Ca2WCrO6 (P21/c)

The starting structure is Materials Project mp-1282800.

VASP relaxed the atoms and the lattice in PBE+U, with PBE PAW potentials (O, Ca_pv, Cr_pv, W_sv), a 520 eV cutoff, Gaussian smearing of 0.05 eV, U = 3.7 eV on Cr d, U = 6.2 eV on W d and 5×4×3 k-points along the computed cell's own vectors. r2SCAN was run once at that geometry, with no U, from the same starting spins. Its potential for Cr has the 3p shell in the core. The spins are collinear and spin–orbit coupling is left out, so no moment has an orbital part. An atom's moment is the part within a sphere round it, so the atoms' moments needn't add up to the cell's. In a test, such moments on V to Ni lay typically 0.2 to 0.4 μB from measured ordered moments. In a test, a search of spin orders like the one below ended with antiparallel spins for three in four known antiferromagnets, and with parallel ones for seven in eight ferromagnets.

Computing times, on virtual CPUs of a shared server
Method | k-points | Work | Runs | Total CPU time
PBE+U (VASP) | 5×4×3 | 1 cell of 20 atoms, relaxed | 13 | 15 h
r2SCAN (VASP) | 5×4×3 | 1 cell of 20 atoms, fixed geometry | 1 | 56 min
A total includes any relaxation, mostly from another method's geometry, and further runs for band edges, spin states, other properties or references, whose cells and meshes can differ.

The PBE+U formation energy is against the pure elements, each relaxed by the same method but with no U on Cr or W. It includes the fitted corrections of Wang et al. (2021) that the Materials Project uses: −0.687 eV for each O, −1.999 eV for each Cr and −4.438 eV for each W. In a test on known compounds, such values lay typically 0.05 eV per atom from measured enthalpies, and over 0.18 in one case of ten. It doesn't show whether the crystal is stable against other compounds.

Net spin moment of the 20-atom cell: PBE+U gives 8.00 μB, r2SCAN gives 8.00 μB
Formation energy: PBE+U gives −2.792 eV/atom
Volume: PBE+U gives 11.92 Å³ per atom

In PBE+U the state given has parallel spins, and a gap at the computed k-points. Its spins started with sizes of 4 μB on Cr and 0.6 μB on W. The crystal was first relaxed from a start with parallel spins, and two other patterns of signs were then tried at that geometry. The first state is the one given. The nearest other had antiparallel spins that cancel, and lay 2 meV per atom of Cr or W above it. So small a difference leaves the true order open. The relaxation kept the symmetry of the atoms and their starting spins. Any distortions of under 0.02 Å were then averaged out.

The crystal is monoclinic, P21/c (No. 14), with a = 5.434 Å, b = 5.608 Å, c = 9.518 Å, β = 124.7°. These and the sites are of the conventional cell, and the computed one has 20 atoms.

Element | Site | Position | Spin moment in PBE+U (μB) | Spin moment in r2SCAN (μB)
O | 4e | 0.2432, 0.2941, 0.4467 | 0.01 | 0.02
O | 4e | 0.8336, 0.2973, 0.0450 | −0.02 | −0.01
O | 4e | 0.6568, 0.4645, 0.2499 | 0.01 | 0.02
Ca | 4e | 0.2386, 0.5485, 0.2491 | 0.01 | 0.01
Cr | 2a | 0, 0, 0 | 2.96 | 3.02
W | 2d | 1/2, 0, 1/2 | 0.85 | 0.71

The measured ordered moment of W is −0.22 μB (Majewski et al., 2005; it includes the orbital moment).